Monoclinic MgBeSnPbAs4 from first principles

MgBeSnPbAs4 was derived from MgBeSn2As4 (I-4) by replacing 50% of the Sn by Pb in an ordered pattern, then rearranging the Pb and Sn atoms into a pattern of space group C2.

VASP relaxed the cell in PBEsol, with PBE PAW potentials (Be, Mg, As, Sn_d, Pb_d), a 450 eV cutoff, Gaussian smearing of 0.02 eV. That geometry also served for the hybrid HSE06 (VASP). A copy was also relaxed with the machine-learned potential MACE-MPA-0.

Computing times, on virtual CPUs of a shared Intel Xeon server
Method | k-points | One run
PBEsol (VASP) | 3×3×3 | not given
TM (VASP) | 3×3×3 | not given
r2SCAN (GPAW) | 3×3×3 | 26 min on 8 CPUs
SCAN0 (VASP) | 2×2×2 | not given
HSE06 (VASP) | 2×2×2 | not given
MACE-MPA-0 | n/a | under 1 s on 1 CPU
One run is the wall time to compute the 24-atom cell from scratch, at fixed geometry with those k-points, plus any analysis of its bands, orbitals and charges, which differs between methods.

Spin-orbit coupling is left out of the properties listed below, though the crystal holds Pb.

Monoclinic, C2 (No. 5), with a = 8.248 Å, b = 11.882 Å, c = 13.022 Å, β = 108.4°
Be 4c (0.337, 0.2504, 0.1716), 2b (0, 0.2506, 1/2)
Mg 2a (0, 0.0003, 0), 4c (0.333, 0.0000, 0.6629)
As 4c (0.123, 0.3663, 0.1745), 4c (0.223, 0.3633, 0.4993), 4c (0.049, 0.8688, 0.1655), 4c (0.254, 0.1367, 0.0256), 4c (0.410, 0.1326, 0.3172), 4c (0.076, 0.1316, 0.6429)
Pb 2a (0, 0.5006, 0), 4c (0.165, 0.2503, 0.8331)
Sn 4c (0.165, 0.9998, 0.3348), 2b (0, 0.7490, 1/2)

At 0 K, MACE-MPA-0 finds no imaginary vibration at the zone centre.

Property | Method and value
Band gap (eV) | PBEsol gives 0.00, HSE06 gives 0.58
Formation energy (eV/atom) | PBEsol gives −0.110, MACE-MPA-0 gives −0.145
Volume per atom (Å³) | PBEsol gives 25.22, MACE-MPA-0 gives 25.95
Bulk modulus (GPa) | MACE-MPA-0 gives 56

It has no band gap in PBEsol. SCAN0 typically makes a semiconductor's gap 0.7 eV too wide. The hybrid SCAN0 in the program VASP disagrees on the band gap, giving 1.18 eV.